Relaxed structures: Fe2CoNi

In Fe2CoNi, every Ni atom was replaced by Mn or Pd. Each began in the structure of Fe2CoNi, and the atoms and the lattice relaxed within its symmetry.

Fe2CoMn (R-3m), spin-polarized, relaxed in PBEsol (VASP) (doubtful):
{"group": "R-3m", "cell": {"a": 2.436, "c": 23.974}, "sites": [["Co", "3b", 0, 0, 0.5], ["Fe", "6c", 0, 0, 0.2507], ["Mn", "3a", 0, 0, 0]]}

Fe2CoPd (R-3m), held on the lattice of Fe2CoNi, spin-polarized, relaxed in PBEsol (VASP):
{"group": "R-3m", "cell": {"a": 2.475, "c": 24.296}, "sites": [["Co", "3b", 0, 0, 0.5], ["Fe", "6c", 0, 0, 0.2453], ["Pd", "3a", 0, 0, 0]]}
